Relaxed structures: Ta3Nb2

In Ta3Nb2, every Nb atom was replaced by Ti, Mo or W. Each began in the structure of Ta3Nb2, and the atoms and the lattice relaxed within its symmetry.

Ta3Nb2 (I4/mmm), relaxed in mBEEF (VASP):
{"group": "I4/mmm", "cell": {"a": 3.265, "c": 16.304}, "sites": [["Nb", "4e", 0, 0, 0.3998], ["Ta", "2a", 0, 0, 0], ["Ta", "4e", 0, 0, 0.1999]]}

Ta3Ti2 (I4/mmm), unstable to distortion according to a learned potential, relaxed in PBEsol (our DFT code):
{"group": "I4/mmm", "cell": {"a": 3.271, "c": 15.969}, "sites": [["Ta", "2a", 0, 0, 0], ["Ta", "4e", 0, 0, 0.2008], ["Ti", "4e", 0, 0, 0.4007]]}

Ta3Ti2 (I4/mmm), unstable to distortion according to a learned potential, relaxed in mBEEF (VASP):
{"group": "I4/mmm", "cell": {"a": 3.276, "c": 15.843}, "sites": [["Ta", "2a", 0, 0, 0], ["Ta", "4e", 0, 0, 0.2029], ["Ti", "4e", 0, 0, 0.4001]]}

Ta3Mo2 (I4/mmm), relaxed in mBEEF (VASP):
{"group": "I4/mmm", "cell": {"a": 3.195, "c": 16.042}, "sites": [["Mo", "4e", 0, 0, 0.3999], ["Ta", "2a", 0, 0, 0], ["Ta", "4e", 0, 0, 0.1958]]}

Ta3W2 (I4/mmm), relaxed in mBEEF (VASP):
{"group": "I4/mmm", "cell": {"a": 3.198, "c": 16.051}, "sites": [["Ta", "2a", 0, 0, 0], ["Ta", "4e", 0, 0, 0.1965], ["W", "4e", 0, 0, 0.4]]}

Ta3W2 (I4/mmm), held on the lattice of Ta3Nb2, relaxed in r2SCAN (our DFT code):
{"group": "I4/mmm", "cell": {"a": 3.307, "c": 16.507}, "sites": [["Ta", "2a", 0, 0, 0], ["Ta", "4e", 0, 0, 0.1954], ["W", "4e", 0, 0, 0.4001]]}

Ta3W2 (I4/mmm), held on the lattice of Ta3Nb2, relaxed in PBEsol (our DFT code):
{"group": "I4/mmm", "cell": {"a": 3.28, "c": 16.374}, "sites": [["Ta", "2a", 0, 0, 0], ["Ta", "4e", 0, 0, 0.196], ["W", "4e", 0, 0, 0.4001]]}

Ta3W2 (I4/mmm), held on the lattice of Ta3Nb2, relaxed in mBEEF (VASP):
{"group": "I4/mmm", "cell": {"a": 3.265, "c": 16.304}, "sites": [["Ta", "2a", 0, 0, 0], ["Ta", "4e", 0, 0, 0.1957], ["W", "4e", 0, 0, 0.4]]}
